Relaxed structures: AlAsSiS

In a sheet of AlAsSiS, one Al atom in 12 was replaced by Ga or In. All runs used one cell of 48 atoms, in which the atoms and the in-plane lattice relaxed.

A sheet of AlAsSiS, relaxed in HSE06:
48
Lattice="10.9172 6.3031 0 -10.9172 6.3031 0 0 0 17.541" pbc="T T F"
S -1.82 1.051 6.502
S 1.82 1.051 6.502
S -7.278 4.202 6.502
S -3.639 4.202 6.502
S 0 4.202 6.502
S 3.639 4.202 6.502
S 7.278 4.202 6.502
S -5.459 7.354 6.502
S -1.82 7.354 6.502
S 1.82 7.354 6.502
S 5.459 7.354 6.502
S 0 10.505 6.502
Al 0 0 7.496
Al -5.459 3.152 7.496
Al -1.82 3.152 7.496
Al 1.82 3.152 7.496
Al 5.459 3.152 7.496
Al -7.278 6.303 7.496
Al -3.639 6.303 7.496
Al 0 6.303 7.496
Al 3.639 6.303 7.496
Al 7.278 6.303 7.496
Al -1.82 9.455 7.496
Al 1.82 9.455 7.496
Si 0 0 9.924
Si -5.459 3.152 9.924
Si -1.82 3.152 9.924
Si 1.82 3.152 9.924
Si 5.459 3.152 9.924
Si -7.278 6.303 9.924
Si -3.639 6.303 9.924
Si 0 6.303 9.924
Si 3.639 6.303 9.924
Si 7.278 6.303 9.924
Si -1.82 9.455 9.924
Si 1.82 9.455 9.924
As -3.639 2.101 11.021
As 0 2.101 11.021
As 3.639 2.101 11.021
As -9.098 5.253 11.021
As -5.459 5.253 11.021
As -1.82 5.253 11.021
As 1.82 5.253 11.021
As 5.459 5.253 11.021
As 9.098 5.253 11.021
As -3.639 8.404 11.021
As 0 8.404 11.021
As 3.639 8.404 11.021

A sheet of AlAsSiS, relaxed in PBEsol:
48
Lattice="10.8646 6.2727 0 -10.8646 6.2727 0 0 0 17.541" pbc="T T F"
S -1.811 1.045 6.479
S 1.811 1.045 6.479
S -7.243 4.182 6.479
S -3.622 4.182 6.479
S 0 4.182 6.479
S 3.622 4.182 6.479
S 7.243 4.182 6.479
S -5.432 7.318 6.479
S -1.811 7.318 6.479
S 1.811 7.318 6.479
S 5.432 7.318 6.479
S 0 10.454 6.479
Al 0 0 7.498
Al -5.432 3.136 7.498
Al -1.811 3.136 7.498
Al 1.811 3.136 7.498
Al 5.432 3.136 7.498
Al -7.243 6.273 7.498
Al -3.622 6.273 7.498
Al 0 6.273 7.498
Al 3.622 6.273 7.498
Al 7.243 6.273 7.498
Al -1.811 9.409 7.498
Al 1.811 9.409 7.498
Si 0 0 9.924
Si -5.432 3.136 9.924
Si -1.811 3.136 9.924
Si 1.811 3.136 9.924
Si 5.432 3.136 9.924
Si -7.243 6.273 9.924
Si -3.622 6.273 9.924
Si 0 6.273 9.924
Si 3.622 6.273 9.924
Si 7.243 6.273 9.924
Si -1.811 9.409 9.924
Si 1.811 9.409 9.924
As -3.622 2.091 11.041
As 0 2.091 11.041
As 3.622 2.091 11.041
As -9.054 5.227 11.041
As -5.432 5.227 11.041
As -1.811 5.227 11.041
As 1.811 5.227 11.041
As 5.432 5.227 11.041
As 9.054 5.227 11.041
As -3.622 8.364 11.041
As 0 8.364 11.041
As 3.622 8.364 11.041

A sheet of AlAsSiS, relaxed in r2SCAN:
48
Lattice="10.9371 6.3145 0 -10.9371 6.3145 0 0 0 17.541" pbc="T T F"
S -1.823 1.052 6.506
S 1.823 1.052 6.506
S -7.291 4.21 6.506
S -3.646 4.21 6.506
S 0 4.21 6.506
S 3.646 4.21 6.506
S 7.291 4.21 6.506
S -5.469 7.367 6.506
S -1.823 7.367 6.506
S 1.823 7.367 6.506
S 5.469 7.367 6.506
S 0 10.524 6.506
Al 0 0 7.496
Al -5.469 3.157 7.496
Al -1.823 3.157 7.496
Al 1.823 3.157 7.496
Al 5.469 3.157 7.496
Al -7.291 6.315 7.496
Al -3.646 6.315 7.496
Al 0 6.315 7.496
Al 3.646 6.315 7.496
Al 7.291 6.315 7.496
Al -1.823 9.472 7.496
Al 1.823 9.472 7.496
Si 0 0 9.923
Si -5.469 3.157 9.923
Si -1.823 3.157 9.923
Si 1.823 3.157 9.923
Si 5.469 3.157 9.923
Si -7.291 6.315 9.923
Si -3.646 6.315 9.923
Si 0 6.315 9.923
Si 3.646 6.315 9.923
Si 7.291 6.315 9.923
Si -1.823 9.472 9.923
Si 1.823 9.472 9.923
As -3.646 2.105 11.018
As 0 2.105 11.018
As 3.646 2.105 11.018
As -9.114 5.262 11.018
As -5.469 5.262 11.018
As -1.823 5.262 11.018
As 1.823 5.262 11.018
As 5.469 5.262 11.018
As 9.114 5.262 11.018
As -3.646 8.419 11.018
As 0 8.419 11.018
As 3.646 8.419 11.018

A sheet of AlAsSiS, relaxed in r2SCAN+D3(BJ)-ATM:
48
Lattice="10.9005 6.2934 0 -10.9005 6.2934 0 0 0 17.541" pbc="T T F"
S -1.817 1.049 6.506
S 1.817 1.049 6.506
S -7.267 4.196 6.506
S -3.633 4.196 6.506
S 0 4.196 6.506
S 3.633 4.196 6.506
S 7.267 4.196 6.506
S -5.45 7.342 6.506
S -1.817 7.342 6.506
S 1.817 7.342 6.506
S 5.45 7.342 6.506
S 0 10.489 6.506
Al 0 0 7.499
Al -5.45 3.147 7.499
Al -1.817 3.147 7.499
Al 1.817 3.147 7.499
Al 5.45 3.147 7.499
Al -7.267 6.293 7.499
Al -3.633 6.293 7.499
Al 0 6.293 7.499
Al 3.633 6.293 7.499
Al 7.267 6.293 7.499
Al -1.817 9.44 7.499
Al 1.817 9.44 7.499
Si 0 0 9.921
Si -5.45 3.147 9.921
Si -1.817 3.147 9.921
Si 1.817 3.147 9.921
Si 5.45 3.147 9.921
Si -7.267 6.293 9.921
Si -3.633 6.293 9.921
Si 0 6.293 9.921
Si 3.633 6.293 9.921
Si 7.267 6.293 9.921
Si -1.817 9.44 9.921
Si 1.817 9.44 9.921
As -3.633 2.098 11.017
As 0 2.098 11.017
As 3.633 2.098 11.017
As -9.084 5.244 11.017
As -5.45 5.244 11.017
As -1.817 5.244 11.017
As 1.817 5.244 11.017
As 5.45 5.244 11.017
As 9.084 5.244 11.017
As -3.633 8.391 11.017
As 0 8.391 11.017
As 3.633 8.391 11.017

Ga substituting for Al in a sheet of AlAsSiS, 1 in 12, relaxed in HSE06:
48
Lattice="10.9209 6.3052 0 -10.9209 6.3052 0 0 0 17.541" pbc="T T F"
S -1.825 1.054 6.502
S 1.825 1.054 6.502
S -7.284 4.205 6.505
S -3.644 4.206 6.499
S 0 4.2 6.505
S 3.644 4.206 6.499
S 7.284 4.205 6.505
S -5.456 7.359 6.499
S -1.82 7.351 6.499
S 1.82 7.351 6.499
S 5.456 7.359 6.499
S 0 10.503 6.502
Al -1.826 3.146 7.485
Al 1.826 3.146 7.485
Al -5.464 3.154 7.491
Al 5.464 3.154 7.491
Al -7.284 6.314 7.485
Al -3.64 6.305 7.492
Al 0 6.302 7.491
Al 3.64 6.305 7.492
Al 7.284 6.314 7.485
Al -1.811 9.456 7.485
Al 1.811 9.456 7.485
Ga 0 0 7.601
Si -5.461 3.153 9.92
Si -1.829 3.156 9.915
Si 1.829 3.156 9.915
Si 5.461 3.153 9.92
Si -7.274 6.311 9.915
Si -3.64 6.305 9.92
Si 0 6.305 9.92
Si 3.64 6.305 9.92
Si 7.274 6.311 9.915
Si -1.819 9.449 9.915
Si 1.819 9.449 9.915
Si 0 0 9.993
As -3.642 2.103 11.022
As 0 2.124 11.021
As 3.642 2.103 11.022
As -9.082 5.243 11.021
As 9.082 5.243 11.021
As -5.46 5.255 11.018
As -1.821 5.255 11.018
As 1.821 5.255 11.018
As 5.46 5.255 11.018
As -3.64 8.406 11.018
As 0 8.405 11.022
As 3.64 8.406 11.018

Ga substituting for Al in a sheet of AlAsSiS, 1 in 12, relaxed in PBEsol:
48
Lattice="10.8676 6.2744 0 -10.8676 6.2744 0 0 0 17.541" pbc="T T F"
S -1.81 1.045 6.485
S 1.81 1.045 6.485
S -7.248 4.185 6.483
S -3.626 4.185 6.475
S 0 4.18 6.483
S 3.626 4.185 6.475
S 7.248 4.185 6.483
S -5.43 7.323 6.475
S -1.811 7.316 6.475
S 1.811 7.316 6.475
S 5.43 7.323 6.475
S 0 10.459 6.485
Al -5.436 3.138 7.494
Al -1.817 3.13 7.488
Al 1.817 3.13 7.488
Al 5.436 3.138 7.494
Al -7.248 6.283 7.488
Al -3.623 6.274 7.493
Al 0 6.272 7.494
Al 3.623 6.274 7.493
Al 7.248 6.283 7.488
Al -1.802 9.41 7.488
Al 1.802 9.41 7.488
Ga 0 0 7.61
Si -5.433 3.137 9.92
Si -1.822 3.142 9.915
Si 1.822 3.142 9.915
Si 5.433 3.137 9.92
Si -7.236 6.281 9.915
Si -3.623 6.274 9.919
Si 0 6.275 9.92
Si 3.623 6.274 9.919
Si 7.236 6.281 9.915
Si -1.81 9.4 9.915
Si 1.81 9.4 9.915
Si 0 0 9.992
As -3.624 2.092 11.044
As 0 2.115 11.038
As 3.624 2.092 11.044
As -9.036 5.217 11.038
As -5.433 5.229 11.039
As -1.812 5.23 11.039
As 1.812 5.23 11.039
As 5.433 5.229 11.039
As 9.036 5.217 11.038
As -3.623 8.365 11.039
As 0 8.364 11.044
As 3.623 8.365 11.039

Ga substituting for Al in a sheet of AlAsSiS, 1 in 12, relaxed in r2SCAN:
48
Lattice="10.9395 6.3159 0 -10.9395 6.3159 0 0 0 17.541" pbc="T T F"
S -1.825 1.053 6.507
S 1.825 1.053 6.507
S -7.296 4.212 6.508
S -3.65 4.212 6.503
S 0 4.207 6.508
S 3.65 4.212 6.503
S 7.296 4.212 6.508
S -5.467 7.371 6.503
S -1.823 7.365 6.503
S 1.823 7.365 6.503
S 5.467 7.371 6.503
S 0 10.525 6.507
Al -1.828 3.149 7.485
Al 1.828 3.149 7.485
Al -5.473 3.16 7.49
Al 5.473 3.16 7.49
Al -7.298 6.324 7.485
Al -3.646 6.316 7.491
Al 0 6.312 7.49
Al 3.646 6.316 7.491
Al 7.298 6.324 7.485
Al -1.814 9.474 7.485
Al 1.814 9.474 7.485
Ga 0 0 7.613
Si -5.47 3.158 9.919
Si -1.832 3.161 9.914
Si 1.832 3.161 9.914
Si 5.47 3.158 9.919
Si -7.286 6.322 9.914
Si -3.646 6.316 9.919
Si 0 6.315 9.919
Si 3.646 6.316 9.919
Si 7.286 6.322 9.914
Si -1.822 9.465 9.914
Si 1.822 9.465 9.914
Si 0 0 9.998
As -3.648 2.106 11.018
As 0 2.128 11.018
As 3.648 2.106 11.018
As -9.097 5.252 11.018
As -5.469 5.264 11.015
As -1.824 5.264 11.015
As 1.824 5.264 11.015
As 5.469 5.264 11.015
As 9.097 5.252 11.018
As -3.646 8.421 11.015
As 0 8.419 11.018
As 3.646 8.421 11.015

Ga substituting for Al in a sheet of AlAsSiS, 1 in 12, relaxed in r2SCAN+D3(BJ)-ATM:
48
Lattice="10.9028 6.2947 0 -10.9028 6.2947 0 0 0 17.541" pbc="T T F"
S -1.818 1.049 6.508
S 1.818 1.049 6.508
S -7.271 4.198 6.508
S -3.637 4.198 6.503
S 0 4.193 6.508
S 3.637 4.198 6.503
S 7.271 4.198 6.508
S -5.449 7.346 6.503
S -1.817 7.34 6.503
S 1.817 7.34 6.503
S 5.449 7.346 6.503
S 0 10.491 6.508
Al -5.454 3.149 7.493
Al -1.821 3.139 7.488
Al 1.821 3.139 7.488
Al 5.454 3.149 7.493
Al -7.274 6.303 7.488
Al -3.634 6.295 7.493
Al 0 6.292 7.493
Al 3.634 6.295 7.493
Al 7.274 6.303 7.488
Al -1.808 9.443 7.488
Al 1.808 9.443 7.488
Ga 0 0 7.615
Si -5.452 3.148 9.916
Si 5.452 3.148 9.916
Si -1.826 3.151 9.912
Si 1.826 3.151 9.912
Si -7.261 6.301 9.912
Si -3.634 6.295 9.916
Si 0 6.294 9.916
Si 3.634 6.295 9.916
Si 7.261 6.301 9.912
Si -1.816 9.433 9.912
Si 1.816 9.433 9.912
Si 0 0 9.995
As -3.636 2.099 11.018
As 0 2.12 11.018
As 3.636 2.099 11.018
As -9.066 5.234 11.018
As -5.451 5.246 11.014
As -1.818 5.246 11.014
As 1.818 5.246 11.014
As 5.451 5.246 11.014
As 9.066 5.234 11.018
As -3.634 8.392 11.014
As 0 8.391 11.018
As 3.634 8.392 11.014

In substituting for Al in a sheet of AlAsSiS, 1 in 12, relaxed in HSE06:
48
Lattice="10.9483 6.321 0 -10.9483 6.321 0 0 0 17.541" pbc="T T F"
S -1.945 1.123 6.398
S 1.945 1.123 6.398
S 0 10.396 6.398
S -7.31 4.22 6.518
S -3.671 4.232 6.51
S 0 4.201 6.518
S 3.671 4.232 6.51
S 7.31 4.22 6.518
S -1.829 7.347 6.51
S 1.829 7.347 6.51
S -5.448 7.384 6.51
S 5.448 7.384 6.51
Al -5.487 3.168 7.495
Al -1.854 3.157 7.473
Al 1.854 3.157 7.473
Al 5.487 3.168 7.495
Al -7.288 6.348 7.473
Al -3.649 6.321 7.503
Al 0 6.306 7.495
Al 3.649 6.321 7.503
Al 7.288 6.348 7.473
Al -1.807 9.458 7.473
Al 1.807 9.458 7.473
In 0 0 7.595
Si -5.476 3.161 9.922
Si -1.831 3.153 9.915
Si 1.831 3.153 9.915
Si 5.476 3.161 9.922
Si -7.303 6.33 9.915
Si -3.649 6.321 9.923
Si 0 6.319 9.922
Si 3.649 6.321 9.923
Si 7.303 6.33 9.915
Si -1.815 9.48 9.915
Si 1.815 9.48 9.915
Si 0 0 10.137
As -3.652 2.109 11.023
As 3.652 2.109 11.023
As -5.479 5.272 11.011
As -1.826 5.261 11.011
As 1.826 5.261 11.011
As 5.479 5.272 11.011
As -3.643 8.43 11.011
As 0 8.425 11.023
As 3.643 8.43 11.011
As 0 2.166 11.072
As -9.072 5.238 11.072
As 9.072 5.238 11.072

In substituting for Al in a sheet of AlAsSiS, 1 in 12, relaxed in PBEsol:
48
Lattice="10.8936 6.2894 0 -10.8936 6.2894 0 0 0 17.541" pbc="T T F"
S -1.927 1.112 6.377
S 1.927 1.112 6.377
S 0 10.354 6.377
S -7.273 4.199 6.497
S -3.651 4.209 6.485
S 0 4.181 6.497
S 3.651 4.209 6.485
S 7.273 4.199 6.497
S -5.423 7.346 6.485
S -1.82 7.313 6.485
S 1.82 7.313 6.485
S 5.423 7.346 6.485
Al -1.843 3.137 7.474
Al 1.843 3.137 7.474
Al -5.457 3.15 7.496
Al 5.457 3.15 7.496
Al -7.256 6.317 7.474
Al -3.631 6.289 7.502
Al 0 6.278 7.496
Al 3.631 6.289 7.502
Al 7.256 6.317 7.474
Al -1.795 9.415 7.474
Al 1.795 9.415 7.474
In 0 0 7.616
Si -5.447 3.145 9.921
Si -1.823 3.135 9.914
Si 1.823 3.135 9.914
Si 5.447 3.145 9.921
Si -7.267 6.301 9.914
Si -3.631 6.289 9.92
Si 0 6.289 9.921
Si 3.631 6.289 9.92
Si 7.267 6.301 9.914
Si -1.803 9.433 9.914
Si 1.803 9.433 9.914
Si 0 0 10.152
As -3.634 2.098 11.046
As 3.634 2.098 11.046
As -5.452 5.246 11.028
As -1.817 5.234 11.028
As 1.817 5.234 11.028
As 5.452 5.246 11.028
As -3.625 8.388 11.028
As 0 8.383 11.046
As 3.625 8.388 11.028
As 0 2.163 11.095
As -9.021 5.208 11.095
As 9.021 5.208 11.095

In substituting for Al in a sheet of AlAsSiS, 1 in 12, relaxed in r2SCAN:
48
Lattice="10.9676 6.3321 0 -10.9676 6.3321 0 0 0 17.541" pbc="T T F"
S -1.947 1.124 6.398
S 1.947 1.124 6.398
S 0 10.416 6.398
S -7.323 4.228 6.521
S -3.677 4.239 6.515
S 0 4.209 6.521
S 3.677 4.239 6.515
S 7.323 4.228 6.521
S -5.458 7.397 6.515
S -1.833 7.36 6.515
S 1.833 7.36 6.515
S 5.458 7.397 6.515
Al -5.497 3.174 7.493
Al -1.855 3.16 7.471
Al 1.855 3.16 7.471
Al 5.497 3.174 7.493
Al -3.656 6.332 7.502
Al 0 6.317 7.493
Al 3.656 6.332 7.502
Al -7.304 6.359 7.471
Al 7.304 6.359 7.471
Al -1.809 9.478 7.471
Al 1.809 9.478 7.471
In 0 0 7.61
Si -5.486 3.167 9.92
Si -1.834 3.158 9.913
Si 1.834 3.158 9.913
Si 5.486 3.167 9.92
Si -7.316 6.342 9.913
Si -3.656 6.332 9.921
Si 0 6.33 9.92
Si 3.656 6.332 9.921
Si 7.316 6.342 9.913
Si -1.817 9.497 9.913
Si 1.817 9.497 9.913
Si 0 0 10.151
As -3.659 2.113 11.019
As 3.659 2.113 11.019
As -5.488 5.281 11.007
As -1.83 5.27 11.007
As 1.83 5.27 11.007
As 5.488 5.281 11.007
As -3.65 8.445 11.007
As 0 8.439 11.019
As 3.65 8.445 11.007
As 0 2.172 11.073
As -9.087 5.246 11.073
As 9.087 5.246 11.073

In substituting for Al in a sheet of AlAsSiS, 1 in 12, relaxed in r2SCAN+D3(BJ)-ATM:
48
Lattice="10.9305 6.3107 0 -10.9305 6.3107 0 0 0 17.541" pbc="T T F"
S -1.938 1.119 6.399
S 1.938 1.119 6.399
S 0 10.383 6.399
S -7.298 4.213 6.521
S -3.664 4.224 6.514
S 0 4.195 6.521
S 3.664 4.224 6.514
S 7.298 4.213 6.521
S -1.827 7.336 6.514
S 1.827 7.336 6.514
S -5.44 7.371 6.514
S 5.44 7.371 6.514
Al -1.848 3.148 7.474
Al 1.848 3.148 7.474
Al -5.477 3.162 7.496
Al 5.477 3.162 7.496
Al -7.28 6.337 7.474
Al -3.644 6.311 7.504
Al 0 6.297 7.496
Al 3.644 6.311 7.504
Al 7.28 6.337 7.474
Al -1.802 9.447 7.474
Al 1.802 9.447 7.474
In 0 0 7.617
Si -1.827 3.146 9.911
Si 1.827 3.146 9.911
Si -5.467 3.156 9.917
Si 5.467 3.156 9.917
Si -7.292 6.32 9.911
Si -3.644 6.311 9.918
Si 0 6.309 9.917
Si 3.644 6.311 9.918
Si 7.292 6.32 9.911
Si -1.811 9.466 9.911
Si 1.811 9.466 9.911
Si 0 0 10.151
As -3.647 2.106 11.019
As 3.647 2.106 11.019
As -5.47 5.264 11.005
As -1.824 5.253 11.005
As 1.824 5.253 11.005
As 5.47 5.264 11.005
As -3.637 8.416 11.005
As 0 8.41 11.019
As 3.637 8.416 11.005
As 0 2.165 11.074
As -9.055 5.228 11.074
As 9.055 5.228 11.074
